Relaxed structures: Bi2Te2Se

A uniaxial stress strained Bi2Te2Se along [1-100]. Positive strain is tensile. The atoms and the rest of the lattice relaxed, so that the only stress is the imposed one.

Bi2Te2Se (R-3m), relaxed in LDA (CP2K):
{"group": "R-3m", "cell": {"a": 4.278, "c": 29.513}, "sites": [["Bi", "6c", 0, 0, 0.3945], ["Se", "3a", 0, 0, 0], ["Te", "6c", 0, 0, 0.2127]]}

Bi2Te2Se (R-3m), -1.5% uniaxial strain along [1-100], relaxed in HSE06+D3 (VASP):
{"group": "C2/m", "cell": {"a": 7.32, "b": 4.304, "c": 10.538, "beta": 102.83}, "sites": [["Bi", "4i", 0.1069, 0.5, 0.8195], ["Se", "2a", 0, 0, 0], ["Te", "4i", 0.2168, 0, 0.6489]]}

Bi2Te2Se (R-3m), -1.5% uniaxial strain along [1-100], relaxed in rVV10 (our DFT code):
{"group": "C2/m", "cell": {"a": 7.498, "b": 4.411, "c": 10.508, "beta": 103.19}, "sites": [["Bi", "4i", 0.1058, 0.5, 0.8159], ["Se", "2a", 0, 0, 0], ["Te", "4i", 0.2141, 0, 0.6405]]}

Bi2Te2Se (R-3m), -1.5% uniaxial strain along [1-100], relaxed in LDA (CP2K):
{"group": "C2/m", "cell": {"a": 7.299, "b": 4.293, "c": 10.179, "beta": 103.27}, "sites": [["Bi", "4i", 0.1059, 0.5, 0.8168], ["Se", "2a", 0, 0, 0], ["Te", "4i", 0.2132, 0, 0.6384]]}

Bi2Te2Se (R-3m), -0.75% uniaxial strain along [1-100], relaxed in HSE06+D3 (VASP):
{"group": "C2/m", "cell": {"a": 7.375, "b": 4.296, "c": 10.524, "beta": 103.25}, "sites": [["Bi", "4i", 0.1067, 0.5, 0.8194], ["Se", "2a", 0, 0, 0], ["Te", "4i", 0.2165, 0, 0.6489]]}

Bi2Te2Se (R-3m), -0.75% uniaxial strain along [1-100], relaxed in rVV10 (our DFT code):
{"group": "C2/m", "cell": {"a": 7.555, "b": 4.403, "c": 10.493, "beta": 103.6}, "sites": [["Bi", "4i", 0.1055, 0.5, 0.8158], ["Se", "2a", 0, 0, 0], ["Te", "4i", 0.2138, 0, 0.6404]]}

Bi2Te2Se (R-3m), -0.75% uniaxial strain along [1-100], relaxed in r2SCAN+D3(BJ) (our DFT code):
{"group": "C2/m", "cell": {"a": 7.394, "b": 4.31, "c": 10.588, "beta": 103.17}, "sites": [["Bi", "4i", 0.107, 0.5, 0.8204], ["Se", "2a", 0, 0, 0], ["Te", "4i", 0.2169, 0, 0.6498]]}

Bi2Te2Se (R-3m), -0.75% uniaxial strain along [1-100], relaxed in LDA (CP2K):
{"group": "C2/m", "cell": {"a": 7.354, "b": 4.285, "c": 10.162, "beta": 103.69}, "sites": [["Bi", "4i", 0.1057, 0.5, 0.8167], ["Se", "2a", 0, 0, 0], ["Te", "4i", 0.2129, 0, 0.6382]]}

Bi2Te2Se (R-3m), +0.75% uniaxial strain along [1-100], relaxed in HSE06+D3 (VASP):
{"group": "C2/m", "cell": {"a": 7.487, "b": 4.283, "c": 10.496, "beta": 104.01}, "sites": [["Bi", "4i", 0.1064, 0.5, 0.8195], ["Se", "2a", 0, 0, 0], ["Te", "4i", 0.2162, 0, 0.649]]}

Bi2Te2Se (R-3m), +0.75% uniaxial strain along [1-100], relaxed in rVV10 (our DFT code):
{"group": "C2/m", "cell": {"a": 7.668, "b": 4.388, "c": 10.459, "beta": 104.4}, "sites": [["Bi", "4i", 0.105, 0.5, 0.8156], ["Se", "2a", 0, 0, 0], ["Te", "4i", 0.2132, 0, 0.6402]]}

Bi2Te2Se (R-3m), +0.75% uniaxial strain along [1-100], relaxed in r2SCAN+D3(BJ) (our DFT code):
{"group": "C2/m", "cell": {"a": 7.506, "b": 4.294, "c": 10.559, "beta": 103.97}, "sites": [["Bi", "4i", 0.1066, 0.5, 0.8203], ["Se", "2a", 0, 0, 0], ["Te", "4i", 0.2164, 0, 0.6498]]}

Bi2Te2Se (R-3m), +0.75% uniaxial strain along [1-100], relaxed in LDA (CP2K):
{"group": "C2/m", "cell": {"a": 7.465, "b": 4.271, "c": 10.123, "beta": 104.48}, "sites": [["Bi", "4i", 0.1053, 0.5, 0.8164], ["Se", "2a", 0, 0, 0], ["Te", "4i", 0.2125, 0, 0.6379]]}

Bi2Te2Se (R-3m), +1.5% uniaxial strain along [1-100], relaxed in HSE06+D3 (VASP):
{"group": "C2/m", "cell": {"a": 7.542, "b": 4.276, "c": 10.471, "beta": 104.4}, "sites": [["Bi", "4i", 0.1061, 0.5, 0.8193], ["Se", "2a", 0, 0, 0], ["Te", "4i", 0.216, 0, 0.6488]]}

Bi2Te2Se (R-3m), +1.5% uniaxial strain along [1-100], relaxed in rVV10 (our DFT code):
{"group": "C2/m", "cell": {"a": 7.726, "b": 4.381, "c": 10.437, "beta": 104.78}, "sites": [["Bi", "4i", 0.1047, 0.5, 0.8155], ["Se", "2a", 0, 0, 0], ["Te", "4i", 0.2129, 0, 0.64]]}

Bi2Te2Se (R-3m), +1.5% uniaxial strain along [1-100], relaxed in LDA (CP2K):
{"group": "C2/m", "cell": {"a": 7.521, "b": 4.265, "c": 10.105, "beta": 104.86}, "sites": [["Bi", "4i", 0.1051, 0.5, 0.8164], ["Se", "2a", 0, 0, 0], ["Te", "4i", 0.2122, 0, 0.6377]]}

Bi2Te2Se (R-3m), +1.5% uniaxial strain along [1-100], other dimensions held, relaxed in HSE06+D3 (VASP):
{"group": "C2/m", "cell": {"a": 7.543, "b": 4.29, "c": 10.521, "beta": 103.83}, "sites": [["Bi", "4i", 0.1081, 0.5, 0.8204], ["Se", "2a", 0, 0, 0], ["Te", "4i", 0.2198, 0, 0.6512]]}

Bi2Te2Se (R-3m), +1.5% uniaxial strain along [1-100], other dimensions held, relaxed in rVV10 (our DFT code):
{"group": "C2/m", "cell": {"a": 7.726, "b": 4.395, "c": 10.487, "beta": 104.21}, "sites": [["Bi", "4i", 0.106, 0.5, 0.8162], ["Se", "2a", 0, 0, 0], ["Te", "4i", 0.216, 0, 0.642]]}

Bi2Te2Se (R-3m), +1.5% uniaxial strain along [1-100], other dimensions held, relaxed in r2SCAN+D3(BJ) (our DFT code):
{"group": "C2/m", "cell": {"a": 7.562, "b": 4.301, "c": 10.584, "beta": 103.78}, "sites": [["Bi", "4i", 0.1082, 0.5, 0.8212], ["Se", "2a", 0, 0, 0], ["Te", "4i", 0.2198, 0, 0.6518]]}

Bi2Te2Se (R-3m), +1.5% uniaxial strain along [1-100], other dimensions held, relaxed in LDA (CP2K):
{"group": "C2/m", "cell": {"a": 7.521, "b": 4.278, "c": 10.151, "beta": 104.3}, "sites": [["Bi", "4i", 0.1065, 0.5, 0.8172], ["Se", "2a", 0, 0, 0], ["Te", "4i", 0.2153, 0, 0.6397]]}
